Relaxed structures: Nb5TiC6

Films of Nb5TiC6 with (010) faces were cut to different thicknesses. Each has the bulk's composition, and bare surfaces. Indices refer to the conventional cell of the ordered crystal (C2/m). On the cubic axes of the simpler crystal in which Ti and Nb aren't told apart, (010) is of the type {110}. The in-plane lattice was held at the bulk's, and all atoms relaxed.

The (010) surface of Nb5TiC6 (C2/m), 4.7 Å film, relaxed in r2SCAN:
12
Lattice="5.458 0.0009 0 -1.8224 5.1501 0 0 0 16.1309" pbc="T T F"
C 3.646 1.3 6.498
C -0.011 3.851 6.498
Nb 0 0 6.66
Nb 1.818 2.575 6.661
Nb 2.729 0 8.065
C 0.893 1.299 8.065
Ti -0.911 2.575 8.065
C 2.742 3.852 8.065
Nb 0 0 9.47
Nb 1.818 2.575 9.47
C 3.646 1.3 9.633
C -0.011 3.851 9.633

The (010) surface of Nb5TiC6 (C2/m), 4.7 Å film, relaxed in PBEsol:
12
Lattice="5.4193 0 0 -1.8103 5.1129 0 0 0 16.1309" pbc="T T F"
C 3.621 1.291 6.508
C -0.012 3.822 6.508
Nb 0 0 6.658
Nb 1.804 2.556 6.658
Nb 2.71 0 8.065
C 0.886 1.29 8.065
Ti -0.905 2.556 8.065
C 2.723 3.823 8.065
Nb 0 0 9.473
Nb 1.804 2.556 9.473
C 3.621 1.291 9.623
C -0.012 3.822 9.623

The (010) surface of Nb5TiC6 (C2/m), 9.4 Å film, relaxed in r2SCAN:
24
Lattice="5.458 0.0009 0 -1.8224 5.1501 0 0 0 20.8253" pbc="T T F"
C 3.647 1.3 6.502
C -0.011 3.851 6.502
Nb 0 0 6.639
Nb 1.818 2.575 6.636
Nb 2.729 0 7.954
C 0.891 1.301 8.006
Ti -0.911 2.575 7.975
C 2.745 3.85 8.006
Nb 0 0 9.605
C 3.642 1.299 9.625
Nb 1.818 2.575 9.598
C -0.006 3.852 9.625
Nb 2.729 0 11.227
C 0.905 1.277 11.2
Nb -0.911 2.575 11.22
C 2.731 3.874 11.2
C 3.656 1.275 12.82
C -0.02 3.876 12.82
Ti 0 0 12.85
Nb 1.818 2.575 12.871
Nb 2.729 0 14.189
Nb -0.911 2.575 14.187
C 0.9 1.276 14.323
C 2.736 3.875 14.323

The (010) surface of Nb5TiC6 (C2/m), 9.4 Å film, relaxed in PBEsol:
24
Lattice="5.4193 0 0 -1.8103 5.1129 0 0 0 20.8253" pbc="T T F"
C 3.622 1.292 6.517
C -0.013 3.821 6.517
Nb 0 0 6.662
Nb 1.804 2.556 6.66
Nb 2.71 0 7.989
C 0.883 1.292 8.03
Ti -0.905 2.556 8.008
C 2.726 3.821 8.03
Nb 0 0 9.612
C 3.616 1.289 9.623
Nb 1.804 2.556 9.606
C -0.007 3.824 9.623
Nb 2.71 0 11.219
C 0.898 1.268 11.202
Nb -0.905 2.556 11.214
C 2.711 3.845 11.202
Ti 0 0 12.818
C 3.631 1.264 12.795
Nb 1.804 2.556 12.836
C -0.022 3.849 12.795
Nb 2.71 0 14.165
Nb -0.905 2.556 14.163
C 0.892 1.264 14.309
C 2.717 3.849 14.309

The (010) surface of Nb5TiC6 (C2/m), 14.1 Å film, relaxed in r2SCAN:
36
Lattice="5.458 0.0009 0 -1.8224 5.1501 0 0 0 25.5197" pbc="T T F"
C 3.648 1.301 6.488
C -0.013 3.85 6.488
Nb 0 0 6.636
Nb 1.818 2.575 6.631
Nb 2.729 0 7.946
C 0.891 1.302 7.991
Ti -0.911 2.575 7.961
C 2.745 3.849 7.991
Nb 0 0 9.612
C 3.64 1.299 9.605
Nb 1.818 2.575 9.593
C -0.005 3.852 9.605
Nb 2.729 0 11.207
C 0.902 1.274 11.201
Nb -0.911 2.575 11.198
C 2.733 3.876 11.201
Ti 0 0 12.76
C 3.662 1.272 12.76
Nb 1.818 2.575 12.76
C -0.027 3.879 12.76
Nb 2.729 0 14.313
C 0.902 1.274 14.318
Nb -0.911 2.575 14.321
C 2.733 3.876 14.318
Nb 0 0 15.908
C 3.64 1.299 15.914
Nb 1.818 2.575 15.926
C -0.005 3.852 15.914
C 0.891 1.302 17.529
C 2.745 3.849 17.529
Nb 2.729 0 17.573
Ti -0.911 2.575 17.558
Nb 0 0 18.883
Nb 1.818 2.575 18.889
C 3.648 1.301 19.032
C -0.013 3.85 19.032

The (010) surface of Nb5TiC6 (C2/m), 14.1 Å film, relaxed in PBEsol:
36
Lattice="5.4193 0 0 -1.8103 5.1129 0 0 0 25.5197" pbc="T T F"
C 3.623 1.293 6.521
C -0.014 3.82 6.521
Nb 0 0 6.676
Nb 1.804 2.556 6.671
Nb 2.71 0 7.997
C 0.883 1.293 8.033
Ti -0.905 2.556 8.012
C 2.726 3.82 8.033
Nb 0 0 9.634
C 3.615 1.289 9.621
Nb 1.804 2.556 9.621
C -0.006 3.824 9.621
Nb 2.71 0 11.215
C 0.895 1.264 11.214
Nb -0.905 2.556 11.209
C 2.714 3.849 11.214
Ti 0 0 12.76
C 3.637 1.262 12.76
Nb 1.804 2.556 12.76
C -0.028 3.851 12.76
Nb 2.71 0 14.305
C 0.895 1.264 14.306
Nb -0.905 2.556 14.311
C 2.714 3.849 14.306
Nb 0 0 15.885
C 3.615 1.289 15.899
Nb 1.804 2.556 15.899
C -0.006 3.824 15.899
Nb 2.71 0 17.523
C 0.883 1.293 17.487
Ti -0.905 2.556 17.507
C 2.726 3.82 17.487
Nb 0 0 18.844
Nb 1.804 2.556 18.849
C 3.623 1.293 18.999
C -0.014 3.82 18.999
